Tetragonal SbTaO4 from first principles

The starting structure is that of TiO2 (I4_1/amd), with Ti replaced by equal parts of Sb and Ta in one ordered arrangement.

We optimised the atoms and lattice with plane-wave PBEsol, keeping the symmetry. We then ran r2SCAN on the result. For comparison we relaxed it with the machine-learned potential SevenNet-0.

Computing times, on virtual CPUs of a shared Intel Xeon (Granite Rapids) server
Method | k-points | One run
PBEsol | 10×10×10 | 92 s on 1 CPU
r2SCAN | 10×10×10 | 46 s on 1 CPU
SevenNet-0 | n/a | under 1 s on 1 CPU
One run is the wall time to compute the 6-atom cell from scratch, at fixed geometry with those k-points, plus any analysis of its bands, orbitals and charges, which differs between methods.

A machine-learned potential finds that this structure, once disturbed, distorts and gains at least 95 meV per atom. In PBEsol, the valence edge lies off the points of symmetry and was only roughly located, which at times puts the hole mass 10% or more off.

The crystal is tetragonal (I-4m2). Its primitive cell in extended XYZ format, in Å:
6
Lattice="0 -3.9642 0 -3.9642 0 0 1.9821 -1.9821 -5.7057" pbc="T T T"
O -1.982 -3.964 -0.284
O -1.982 -1.982 -3.713
O -1.982 -3.964 -5.422
O 0 -3.964 -1.993
Sb -1.982 -3.964 -2.853
Ta 0 0 0

Ta has 6 O at 1.99 to 2.00 Å; Sb has 6 O at 2.16 to 2.57 Å.

Property | Method and value
Band gap (eV) | PBEsol gives 0.60, r2SCAN gives 0.78
Formation energy (eV/atom) | PBEsol gives −2.114
Volume per atom (Å³) | PBEsol gives 14.94, SevenNet-0 gives 15.51
Harmonic-mean hole mass (m_e) | PBEsol gives 0.59, r2SCAN gives 0.59

In PBEsol the gap is indirect; the valence edge is mainly O p and Sb s; the conduction edge is mainly Ta d.

At 0 K, SevenNet-0 finds it unstable against strain.